Computed properties of Lu2Si2O7 (P21/c)

Lu2Si2O7 was built from Y2Si2O7 (P21/c) by replacing Y by Lu.

r2SCAN: meta-GGA DFT (our DFT code), gave the structure
HSE06: hybrid DFT (our DFT code), at the r2SCAN geometry
PBEsol: plane-wave DFT (our DFT code), relaxed for itself

Computing times, on virtual CPUs of a shared AMD EPYC server
Method | k-points | One run
r2SCAN (our DFT code) | 4×2×4 | 67 s on 1 CPU
PBEsol (our DFT code) | 4×2×4 | 47 s on 1 CPU
r2SCAN+D3(BJ) (our DFT code) | 4×2×4 | 30 s on 1 CPU
HSE06 (our DFT code) | 3×1×2 | 44 s on 1 CPU
DD-r2SCANH (our DFT code) | 3×1×2 | 76 s on 1 CPU
HSE06+BSE (VASP) | 4×2×4 | not given
One run is the wall time to compute the 22-atom cell from scratch, at fixed geometry with those k-points, plus any analysis of its bands, orbitals and charges, which differs between methods. One run of DD-r2SCANH (our DFT code) leaves out the run for its permittivity. The time of a method with +BSE in its name includes its semilocal bands and screening, but not the run whose gap it borrows.

data_Lu2Si2O7
_symmetry_space_group_name_H-M 'P21/c'
_symmetry_Int_Tables_number 14
_cell_length_a 4.703
_cell_length_b 10.63
_cell_length_c 5.492
_cell_angle_alpha 90
_cell_angle_beta 96.25
_cell_angle_gamma 90
loop_
_atom_site_label
_atom_site_fract_x
_atom_site_fract_y
_atom_site_fract_z
O1 0 0 0
O2 0.1199 0.7955 0.2567
O3 0.2957 0.4496 0.1301
O4 0.3778 0.184 0.0412
Si1 0.1395 0.387 0.3534
Lu1 0.3913 0.6512 0.0926

Lu has 6 O at 2.20 to 2.28 Å; Si has 4 O at 1.62 to 1.64 Å.

Band gap (eV): r2SCAN gives 5.49, HSE06 gives 6.69, PBEsol gives 4.78
Formation energy (eV/atom): r2SCAN gives −3.488, PBEsol gives −3.270
Volume per atom (Å³): r2SCAN gives 12.41, PBEsol gives 12.37
Mean static permittivity: r2SCAN gives 9.0, PBEsol gives 9.6
Bulk modulus (GPa): PBEsol gives 148
Harmonic-mean electron mass (m_e): r2SCAN gives 0.466, PBEsol gives 0.443

In r2SCAN the gap is direct; the valence edge is mainly O p; the conduction edge is mainly Lu s and O s. The hybrid DD-r2SCANH in our DFT code disagrees on the band gap, giving 8.42 eV. TASK in the program GPAW has no result, as it didn't converge within the allowed steps. Excitons were added by the Bethe-Salpeter equation (HSE06+BSE, in VASP), on PBEsol bands moved rigidly to the gap of HSE06. The equation's k-mesh and limited bands can put its refractive index 5% off, or 10% near the absorption edge. HSE06's gap is often 1 to 3 eV too narrow in a wide-gap crystal, and about 1 eV in a thin film, which puts the excitons too low by as much, and an index up to 15% too high. In HSE06+BSE, the mean refractive index at 589 nm is 1.83.

A sample of this composition has been made, with a cell that fits C2/m (Soetebier et al., 2002).

At 0 K, r2SCAN finds no imaginary vibration at the zone centre.